Relaxed structures: InAlN2

In InAlN2, every In atom was replaced by Sc or Ga. Each began in the structure of InAlN2, and the atoms and the lattice relaxed within its symmetry.

ScAlN2 (P3m1), held on the lattice of InAlN2, relaxed in PBE (VASP):
{"group": "P3m1", "cell": {"a": 3.336, "c": 5.5}, "sites": [["Al", "1a", 0, 0, 0.506], ["N", "1a", 0, 0, 0.8587], ["N", "1c", "2/3", "1/3", 0.4006], ["Sc", "1c", "2/3", "1/3", 0.9946]]}
